Relaxed structures: Ti4GaAl3

One point defect at a time was put into Ti4GaAl3: Al vacancy (next to 3 Al, 1 Ga and 8 Ti); Al vacancy (next to 2 Al, 2 Ga and 8 Ti). The perfect cell has 32 atoms. Its lattice was held, and the atoms relaxed.

Ti4GaAl3 (Cmmm), relaxed in PBEsol (VASP):
{"group": "Cmmm", "cell": {"a": 5.571, "b": 11.143, "c": 4.015}, "sites": [["Al", "2b", 0, 0.5, 0], ["Al", "4i", 0, 0.2502, 0], ["Ga", "2a", 0, 0, 0], ["Ti", "8q", 0.2498, 0.1248, 0.5]]}

A neutral Al vacancy (next to 3 Al, 1 Ga and 8 Ti) in Ti4GaAl3 (Cmmm), 32-atom cell, relaxed in PBEsol (VASP):
{"group": "Fmm2", "cell": {"a": 8.029, "b": 11.143, "c": 22.287}, "sites": [["Al", "4a", 0, 0, 0.1258], ["Al", "4a", 0, 0, 0.2502], ["Al", "4a", 0, 0, 0.6244], ["Al", "4a", 0, 0, 0.7505], ["Al", "4a", 0, 0, 0.8751], ["Al", "8c", 0, 0.249, 0.8751], ["Al", "8c", 0, 0.2491, 0.9996], ["Al", "8c", 0, 0.2499, 0.6249], ["Ga", "4a", 0, 0, 0.5001], ["Ga", "4a", 0, 0, 0.9993], ["Ga", "8c", 0, 0.2495, 0.7502], ["Ti", "16e", 0.246, 0.1247, 0.4374], ["Ti", "16e", 0.2477, 0.125, 0.3126], ["Ti", "16e", 0.2486, 0.125, 0.0623], ["Ti", "16e", 0.2492, 0.1251, 0.6877]]}

A neutral Al vacancy (next to 2 Al, 2 Ga and 8 Ti) in Ti4GaAl3 (Cmmm), 32-atom cell, relaxed in PBEsol (VASP):
{"group": "Fmmm", "cell": {"a": 8.029, "b": 11.143, "c": 22.287}, "sites": [["Al", "4a", 0, 0, 0], ["Al", "8c", 0, 0.25, 0.25], ["Al", "8i", 0, 0, 0.1241], ["Al", "8i", 0, 0, 0.3749], ["Al", "16m", 0, 0.2491, 0.1248], ["Ga", "8h", 0, 0.2497, 0], ["Ga", "8i", 0, 0, 0.2508], ["Ti", "32p", 0.2463, 0.125, 0.438], ["Ti", "32p", 0.2488, 0.125, 0.1875]]}
